Relaxed structures: PdPtSbSn

Films of PdPtSbSn with (11-20) faces were cut to different thicknesses. Each has the bulk's composition, and bare surfaces. The in-plane lattice was held at the bulk's, and all atoms relaxed.

The (11-20) surface of PdPtSbSn (P3m1), 4.1 Å film, relaxed in PBEsol (VASP):
8
Lattice="5.4987 0 0 0 7.115 0 0 0 15.054" pbc="T T F"
Sn 1.414 5.336 6.048
Sb 4.082 1.779 6.202
Pd 0.017 0 7.527
Pt 2.735 0 7.527
Pd 0.017 3.558 7.527
Pt 2.735 3.558 7.527
Sb 4.082 5.336 8.852
Sn 1.414 1.779 9.006

The (11-20) surface of PdPtSbSn (P3m1), 6.2 Å film, relaxed in PBEsol (VASP):
12
Lattice="5.4987 0 0 0 7.115 0 0 0 17.1079" pbc="T T F"
Sb 4.051 1.259 6.449
Sn 1.339 5.828 6.64
Pd 0.026 3.484 6.683
Pt 2.789 3.567 6.729
Pt 2.761 0.018 8.554
Pd 5.458 0.142 8.554
Sn 1.422 2.315 8.554
Sb 4.19 4.821 8.554
Pd 0.026 3.484 10.425
Pt 2.789 3.567 10.379
Sn 1.339 5.828 10.468
Sb 4.051 1.259 10.659

The (11-20) surface of PdPtSbSn (P3m1), 8.2 Å film, relaxed in PBEsol (VASP):
16
Lattice="5.4987 0 0 0 7.115 0 0 0 19.1619" pbc="T T F"
Sb 4.035 1.28 6.363
Sn 1.374 5.824 6.476
Pd 0.018 3.46 6.748
Pt 2.745 3.53 6.782
Pt 2.773 0.021 8.44
Pd 5.487 0.087 8.409
Sb 4.157 4.774 8.585
Sn 1.406 2.368 8.705
Sn 1.406 5.925 10.456
Sb 4.157 1.217 10.577
Pt 2.773 3.579 10.721
Pd 5.487 3.645 10.753
Pd 0.018 7.017 12.414
Pt 2.745 7.087 12.38
Sn 1.374 2.267 12.685
Sb 4.035 4.838 12.799
